Relaxed structures: NaNb3O8

In NaNb3O8, one O atom in 32 (site 4 of 5) was replaced by N or Cl. All runs used one cell of 48 atoms, in which the atoms and the lattice relaxed.

NaNb3O8 (Pmmn), relaxed in r2SCAN:
{"group": "Pmmn", "origin": 2, "cell": {"a": 3.781, "b": 8.802, "c": 10.253}, "sites": [["Na", "2a", 0.25, 0.25, 0.0692], ["Nb", "2b", 0.25, 0.75, 0.4813], ["Nb", "4e", 0.25, 0.0564, 0.75], ["O", "2a", 0.25, 0.25, 0.5769], ["O", "2a", 0.25, 0.25, 0.844], ["O", "4e", 0.25, 0.5779, 0.8758], ["O", "4e", 0.25, 0.5894, 0.3039], ["O", "4e", 0.25, 0.5924, 0.5943]]}

NaNb3O8 (Pmmn), relaxed in PBEsol:
{"group": "Pmmn", "origin": 2, "cell": {"a": 3.779, "b": 8.776, "c": 10.288}, "sites": [["Na", "2a", 0.25, 0.25, 0.0679], ["Nb", "2b", 0.25, 0.75, 0.4803], ["Nb", "4e", 0.25, 0.0568, 0.7474], ["O", "2a", 0.25, 0.25, 0.5767], ["O", "2a", 0.25, 0.25, 0.8418], ["O", "4e", 0.25, 0.5778, 0.8732], ["O", "4e", 0.25, 0.59, 0.3056], ["O", "4e", 0.25, 0.5919, 0.5933]]}

N substituting for O (site 4 of 5) in NaNb3O8 (Pmmn), 1 in 32, spin-polarized, relaxed in r2SCAN:
48
Lattice="7.5884 0 0 0 -8.8129 0.0036 -3.7942 0.0044 -10.234" pbc="T T T"
Na 3.794 -8.803 -9.516
Na 0 -0.062 -9.544
O -1.823 -7.346 -8.984
O 1.823 -7.346 -8.984
O -1.905 -1.552 -8.966
O 1.905 -1.552 -8.966
O -1.94 -4.439 -8.623
O 1.94 -4.439 -8.623
Nb -1.847 -6.15 -7.703
Nb 1.847 -6.15 -7.703
Nb -1.902 -2.71 -7.656
Nb 1.902 -2.71 -7.656
O 0 -3.007 -7.154
O 0 -5.824 -7.057
N 3.794 -5.819 -7.112
O 3.794 -2.986 -7.122
O -1.968 -7.412 -6.085
O 1.968 -7.412 -6.085
O -1.883 -1.369 -6.092
O 1.883 -1.369 -6.092
O -1.886 -4.349 -5.869
O 1.886 -4.349 -5.869
Nb 0 -4.389 -5.291
Nb 3.794 -4.416 -5.307
Nb 1.902 -8.803 -4.916
Nb 5.687 -8.803 -4.916
O 0 -8.772 -4.354
O 3.794 -8.807 -4.333
O 3.794 -2.984 -4.161
O 0 -5.772 -4.126
O 3.794 -5.794 -4.143
O 0 -2.983 -4.148
O 1.897 -7.389 -3.104
O 5.691 -7.389 -3.104
O 1.893 -1.389 -3.114
O 5.696 -1.389 -3.114
Nb 0 -7.095 -2.553
Nb 0 -1.693 -2.559
Nb 3.794 -1.712 -2.58
Nb 3.794 -7.109 -2.544
O 0 -8.801 -1.595
O 3.794 0.001 -1.607
O 0 -5.921 -1.255
O 3.794 -5.917 -1.263
O 0 -2.877 -1.272
O 3.794 -2.882 -1.278
Na 1.888 -4.395 -0.712
Na 5.701 -4.395 -0.712

N substituting for O (site 4 of 5) in NaNb3O8 (Pmmn), 1 in 32, spin-polarized, relaxed in PBEsol:
48
Lattice="7.5835 0 0 0 -8.7872 0.0009 -3.7917 0.0013 -10.2701" pbc="T T T"
Na 3.792 -8.766 -9.565
Na 0 -0.047 -9.592
O -1.83 -7.319 -8.989
O 1.83 -7.319 -8.989
O -1.901 -1.545 -8.971
O 1.901 -1.545 -8.971
O -1.948 -4.423 -8.632
O 1.948 -4.423 -8.632
Nb -1.853 -6.127 -7.701
Nb 1.853 -6.127 -7.701
Nb -1.901 -2.702 -7.657
Nb 1.901 -2.702 -7.657
O 0 -3.009 -7.164
O 0 -5.805 -7.07
N 3.792 -5.799 -7.12
O 3.792 -2.978 -7.128
O -1.973 -7.386 -6.093
O 1.973 -7.386 -6.093
O -1.879 -1.37 -6.104
O 1.879 -1.37 -6.104
O -1.885 -4.339 -5.892
O 1.885 -4.339 -5.892
Nb 0 -4.379 -5.324
Nb 3.792 -4.412 -5.342
Nb 1.901 -8.781 -4.923
Nb 5.683 -8.781 -4.923
O 3.792 -8.782 -4.354
O 0 -8.746 -4.375
O 0 -5.762 -4.153
O 3.792 -5.784 -4.167
O 0 -2.973 -4.177
O 3.792 -2.974 -4.193
O 1.896 -7.377 -3.134
O 5.688 -7.377 -3.134
O 1.891 -1.383 -3.145
O 5.692 -1.383 -3.145
Nb 0 -7.079 -2.591
Nb 3.792 -7.097 -2.581
Nb 0 -1.688 -2.595
Nb 3.792 -1.713 -2.62
O 0 -8.779 -1.627
O 3.792 -0.007 -1.638
O 0 -5.908 -1.288
O 3.792 -5.911 -1.291
O 0 -2.872 -1.304
O 3.792 -2.884 -1.315
Na 1.885 -4.39 -0.702
Na 5.699 -4.39 -0.702

Cl substituting for O (site 4 of 5) in NaNb3O8 (Pmmn), 1 in 32, spin-polarized, relaxed in r2SCAN:
48
Lattice="7.7474 0 0 0 -8.8009 0.1184 -3.8737 0.1397 -10.2541" pbc="T T T"
Na 3.874 -0.445 -9.713
Na 0 -0.269 -9.645
O -1.562 -7.305 -9.074
O 1.562 -7.305 -9.074
O -1.974 -1.588 -8.891
O 1.974 -1.588 -8.891
O -1.984 -4.459 -8.538
O 1.984 -4.459 -8.538
Nb -1.686 -6.176 -7.766
Nb 1.686 -6.176 -7.766
Nb -1.94 -2.694 -7.526
Nb 1.94 -2.694 -7.526
O 0 -5.639 -7.058
O 3.874 -3.052 -7.056
O 0 -2.982 -7.104
Cl 3.874 -6.435 -6.916
O -1.648 -7.442 -6.086
O 1.648 -7.442 -6.086
O -1.957 -1.366 -5.998
O 1.957 -1.366 -5.998
O -1.95 -4.292 -5.774
O 1.95 -4.292 -5.774
Nb 0 -4.276 -5.242
Nb 3.874 -4.174 -5.199
Nb 1.911 -8.691 -4.788
Nb 5.836 -8.691 -4.788
O 3.874 -8.604 -4.341
O 0 0.05 -4.308
O 0 -5.695 -4.131
O 3.874 -5.623 -4.102
O 0 -2.905 -4.065
O 3.874 -2.834 -4.034
O 1.946 -1.242 -3.055
O 5.801 -1.242 -3.055
O 1.935 -7.234 -3.041
O 5.813 -7.234 -3.041
Nb 0 -1.515 -2.566
Nb 0 -6.93 -2.497
Nb 3.874 -6.882 -2.521
Nb 3.874 -1.477 -2.508
O 0 -8.605 -1.496
O 3.874 -8.566 -1.521
O 0 -5.697 -1.254
O 3.874 -5.658 -1.271
O 0 -2.588 -1.164
O 3.874 -2.557 -1.123
Na 1.911 -4.168 -0.614
Na 5.836 -4.168 -0.614

Cl substituting for O (site 4 of 5) in NaNb3O8 (Pmmn), 1 in 32, spin-polarized, relaxed in PBEsol:
48
Lattice="7.736 0 0 0 -8.7866 0.1031 -3.868 0.1212 -10.2825" pbc="T T T"
Na 3.868 -0.475 -9.76
Na 0 -0.26 -9.677
O -1.57 -7.297 -9.078
O 1.57 -7.297 -9.078
O -1.969 -1.596 -8.906
O 1.969 -1.596 -8.906
O -1.984 -4.458 -8.542
O 1.984 -4.458 -8.542
Nb -1.688 -6.171 -7.762
Nb 1.688 -6.171 -7.762
Nb -1.937 -2.7 -7.535
Nb 1.937 -2.7 -7.535
O 0 -5.634 -7.062
O 0 -2.992 -7.121
O 3.868 -3.05 -7.077
Cl 3.868 -6.396 -6.898
O -1.664 -7.431 -6.105
O 1.664 -7.431 -6.105
O -1.949 -1.373 -6.018
O 1.949 -1.373 -6.018
O -1.947 -4.287 -5.792
O 1.947 -4.287 -5.792
Nb 0 -4.269 -5.274
Nb 3.868 -4.17 -5.23
Nb 1.911 -8.692 -4.807
Nb 5.825 -8.692 -4.807
O 3.868 -8.602 -4.373
O 0 0.043 -4.329
O 0 -5.693 -4.163
O 3.868 -5.607 -4.116
O 0 -2.9 -4.092
O 3.868 -2.818 -4.073
O 1.934 -7.24 -3.08
O 5.802 -7.24 -3.08
O 1.943 -1.244 -3.081
O 5.793 -1.244 -3.081
Nb 3.868 -6.889 -2.565
Nb 0 -1.521 -2.596
Nb 0 -6.934 -2.549
Nb 3.868 -1.486 -2.541
O 3.868 -8.567 -1.56
O 0 -8.603 -1.541
O 0 -5.707 -1.297
O 3.868 -5.677 -1.301
O 0 -2.598 -1.194
O 3.868 -2.578 -1.164
Na 1.909 -4.197 -0.617
Na 5.827 -4.197 -0.617
